Relaxed structures: IrNiSi2

Films of IrNiSi2 with (100) faces were cut to different thicknesses. Each has the bulk's composition, and bare surfaces. Indices refer to the conventional cell of the ordered crystal (Pmn21). The in-plane lattice was held at the bulk's, and all atoms relaxed.

The (100) surface of IrNiSi2 (Pmn21), 3.5 Å film, relaxed in PBE (VASP):
8
Lattice="5.2647 0 0 0 5.9188 0 0 0 14.7376" pbc="T T F"
Si 2.286 2.63 6.461
Si 4.872 0.287 6.551
Ir 1.408 4.743 6.798
Ni 4.013 4.178 6.853
Ni 1.252 1.219 7.884
Ir 3.857 1.784 7.94
Si 0.393 3.246 8.186
Si 2.978 5.589 8.277

The (100) surface of IrNiSi2 (Pmn21), 5.2 Å film, relaxed in PBE (VASP):
12
Lattice="5.2647 0 0 0 5.9188 0 0 0 16.4752" pbc="T T F"
Ir 1.4 4.746 6.524
Si 4.867 0.322 6.594
Si 2.262 2.564 6.622
Ni 3.995 4.152 6.724
Ni 1.282 1.209 8.238
Ir 3.948 1.791 8.238
Si 0.384 3.507 8.238
Si 2.877 5.438 8.238
Ni 3.995 4.152 9.752
Si 4.867 0.322 9.881
Si 2.262 2.564 9.853
Ir 1.4 4.746 9.951

The (100) surface of IrNiSi2 (Pmn21), 7.0 Å film, relaxed in PBE (VASP):
16
Lattice="5.2647 0 0 0 5.9188 0 0 0 18.2128" pbc="T T F"
Si 4.876 0.294 6.565
Si 2.264 2.58 6.552
Ir 1.435 4.761 6.6
Ni 4.012 4.146 6.722
Ir 3.943 1.784 8.117
Ni 1.298 1.206 8.183
Si 0.372 3.476 8.247
Si 2.952 5.429 8.301
Si 2.313 2.469 9.912
Si 4.893 0.516 9.966
Ni 3.967 4.165 10.03
Ir 1.321 4.744 10.096
Ni 1.253 1.187 11.491
Ir 3.83 1.801 11.613
Si 0.389 3.254 11.647
Si 3.001 5.539 11.661
